Relaxed structures: Mg2MoPd9

One point defect at a time was put into Mg2MoPd9: Mo vacancy; Pd-on-Mo antisite; Pd vacancy (site 3 of 4). The perfect cell has 48 atoms. Its lattice was held, and the atoms relaxed.

Mg2MoPd9 (P4/mmm), relaxed in r2SCAN:
{"group": "P4/mmm", "cell": {"a": 3.904, "c": 11.871}, "sites": [["Mg", "2g", 0, 0, 0.3363], ["Mo", "1a", 0, 0, 0], ["Pd", "1c", 0.5, 0.5, 0], ["Pd", "2e", 0, 0.5, 0.5], ["Pd", "2h", 0.5, 0.5, 0.3292], ["Pd", "4i", 0, 0.5, 0.1591]]}

Mg2MoPd9 (P4/mmm), relaxed in PBEsol:
{"group": "P4/mmm", "cell": {"a": 3.883, "c": 11.766}, "sites": [["Mg", "2g", 0, 0, 0.3361], ["Mo", "1a", 0, 0, 0], ["Pd", "1c", 0.5, 0.5, 0], ["Pd", "2e", 0, 0.5, 0.5], ["Pd", "2h", 0.5, 0.5, 0.3297], ["Pd", "4i", 0, 0.5, 0.1594]]}

Mg2MoPd9 (P4/mmm), relaxed in r2SCAN+rVV10:
{"group": "P4/mmm", "cell": {"a": 3.889, "c": 11.815}, "sites": [["Mg", "2g", 0, 0, 0.3363], ["Mo", "1a", 0, 0, 0], ["Pd", "1c", 0.5, 0.5, 0], ["Pd", "2e", 0, 0.5, 0.5], ["Pd", "2h", 0.5, 0.5, 0.3294], ["Pd", "4i", 0, 0.5, 0.1596]]}

A neutral Mo vacancy in Mg2MoPd9 (P4/mmm), 48-atom cell, relaxed in r2SCAN:
{"group": "I4/mmm", "cell": {"a": 7.808, "c": 23.741}, "sites": [["Mg", "4e", 0, 0, 0.1667], ["Mg", "4e", 0, 0, 0.3322], ["Mg", "8g", 0, 0.5, 0.1659], ["Mo", "2b", 0, 0, 0.5], ["Mo", "4c", 0, 0.5, 0], ["Pd", "8h", 0.2489, 0.2489, 0.5], ["Pd", "16m", 0.2494, 0.2494, 0.1646], ["Pd", "16n", 0, 0.2489, 0.4203], ["Pd", "16n", 0, 0.25, 0.2501], ["Pd", "16n", 0, 0.2521, 0.0798]]}

A neutral Mo vacancy in Mg2MoPd9 (P4/mmm), 48-atom cell, relaxed in PBEsol:
{"group": "I4/mmm", "cell": {"a": 7.766, "c": 23.532}, "sites": [["Mg", "4e", 0, 0, 0.1666], ["Mg", "4e", 0, 0, 0.3324], ["Mg", "8g", 0, 0.5, 0.166], ["Mo", "2b", 0, 0, 0.5], ["Mo", "4c", 0, 0.5, 0], ["Pd", "8h", 0.249, 0.249, 0.5], ["Pd", "16m", 0.2493, 0.2493, 0.1647], ["Pd", "16n", 0, 0.2493, 0.4202], ["Pd", "16n", 0, 0.2499, 0.2501], ["Pd", "16n", 0, 0.2514, 0.0797]]}

A neutral Pd-on-Mo antisite in Mg2MoPd9 (P4/mmm), 48-atom cell, relaxed in r2SCAN:
{"group": "I4/mmm", "cell": {"a": 7.808, "c": 23.741}, "sites": [["Mg", "4e", 0, 0, 0.167], ["Mg", "4e", 0, 0, 0.3319], ["Mg", "8g", 0, 0.5, 0.1674], ["Mo", "2b", 0, 0, 0.5], ["Mo", "4c", 0, 0.5, 0], ["Pd", "2a", 0, 0, 0], ["Pd", "8h", 0.2458, 0.2458, 0.5], ["Pd", "16m", 0.2499, 0.2499, 0.1651], ["Pd", "16n", 0, 0.2492, 0.4197], ["Pd", "16n", 0, 0.2494, 0.25], ["Pd", "16n", 0, 0.2545, 0.0805]]}

A neutral Pd-on-Mo antisite in Mg2MoPd9 (P4/mmm), 48-atom cell, relaxed in PBEsol:
{"group": "I4/mmm", "cell": {"a": 7.766, "c": 23.532}, "sites": [["Mg", "4e", 0, 0, 0.1669], ["Mg", "4e", 0, 0, 0.3321], ["Mg", "8g", 0, 0.5, 0.1674], ["Mo", "2b", 0, 0, 0.5], ["Mo", "4c", 0, 0.5, 0], ["Pd", "2a", 0, 0, 0], ["Pd", "8h", 0.2463, 0.2463, 0.5], ["Pd", "16m", 0.25, 0.25, 0.1652], ["Pd", "16n", 0, 0.2494, 0.2499], ["Pd", "16n", 0, 0.2495, 0.4197], ["Pd", "16n", 0, 0.2536, 0.0806]]}

A neutral Pd vacancy (site 3 of 4) in Mg2MoPd9 (P4/mmm), 48-atom cell, relaxed in r2SCAN:
{"group": "I4mm", "cell": {"a": 7.808, "c": 23.741}, "sites": [["Mg", "8c", 0.2441, 0.2441, 0.4179], ["Mg", "8c", 0.2489, 0.2489, 0.0818], ["Mo", "8c", 0.2499, 0.2499, 0.7504], ["Pd", "2a", 0, 0, 0.0851], ["Pd", "2a", 0, 0, 0.2503], ["Pd", "2a", 0, 0, 0.5852], ["Pd", "2a", 0, 0, 0.7502], ["Pd", "2a", 0, 0, 0.9144], ["Pd", "4b", 0, 0.5, 0.0854], ["Pd", "4b", 0, 0.5, 0.2496], ["Pd", "4b", 0, 0.5, 0.4145], ["Pd", "8d", 0, 0.2482, 0.5001], ["Pd", "8d", 0, 0.2495, 0.3298], ["Pd", "8d", 0, 0.2498, 0.1706], ["Pd", "8d", 0, 0.2499, 0.6705], ["Pd", "8d", 0, 0.2504, 0.9991], ["Pd", "8d", 0, 0.2504, 0.8299]]}

A neutral Pd vacancy (site 3 of 4) in Mg2MoPd9 (P4/mmm), 48-atom cell, relaxed in PBEsol:
{"group": "I4mm", "cell": {"a": 7.766, "c": 23.532}, "sites": [["Mg", "8c", 0.2431, 0.2431, 0.4179], ["Mg", "8c", 0.249, 0.249, 0.082], ["Mo", "8c", 0.25, 0.25, 0.7504], ["Pd", "2a", 0, 0, 0.0847], ["Pd", "2a", 0, 0, 0.2503], ["Pd", "2a", 0, 0, 0.5853], ["Pd", "2a", 0, 0, 0.7501], ["Pd", "2a", 0, 0, 0.9147], ["Pd", "4b", 0, 0.5, 0.0852], ["Pd", "4b", 0, 0.5, 0.2496], ["Pd", "4b", 0, 0.5, 0.4148], ["Pd", "8d", 0, 0.2481, 0.5004], ["Pd", "8d", 0, 0.2497, 0.3297], ["Pd", "8d", 0, 0.2498, 0.1704], ["Pd", "8d", 0, 0.25, 0.6704], ["Pd", "8d", 0, 0.2504, 0.8302], ["Pd", "8d", 0, 0.2505, 0.999]]}

A neutral Pd vacancy (site 3 of 4) in Mg2MoPd9 (P4/mmm), 48-atom cell, relaxed in r2SCAN+rVV10:
{"group": "I4mm", "cell": {"a": 7.778, "c": 23.63}, "sites": [["Mg", "8c", 0.2435, 0.2435, 0.4179], ["Mg", "8c", 0.249, 0.249, 0.0818], ["Mo", "8c", 0.2499, 0.2499, 0.7504], ["Pd", "2a", 0, 0, 0.0849], ["Pd", "2a", 0, 0, 0.2503], ["Pd", "2a", 0, 0, 0.5852], ["Pd", "2a", 0, 0, 0.7502], ["Pd", "2a", 0, 0, 0.9146], ["Pd", "4b", 0, 0.5, 0.0852], ["Pd", "4b", 0, 0.5, 0.2497], ["Pd", "4b", 0, 0.5, 0.4147], ["Pd", "8d", 0, 0.248, 0.5], ["Pd", "8d", 0, 0.2493, 0.3301], ["Pd", "8d", 0, 0.2498, 0.1703], ["Pd", "8d", 0, 0.25, 0.6703], ["Pd", "8d", 0, 0.2504, 0.9991], ["Pd", "8d", 0, 0.2504, 0.8302]]}
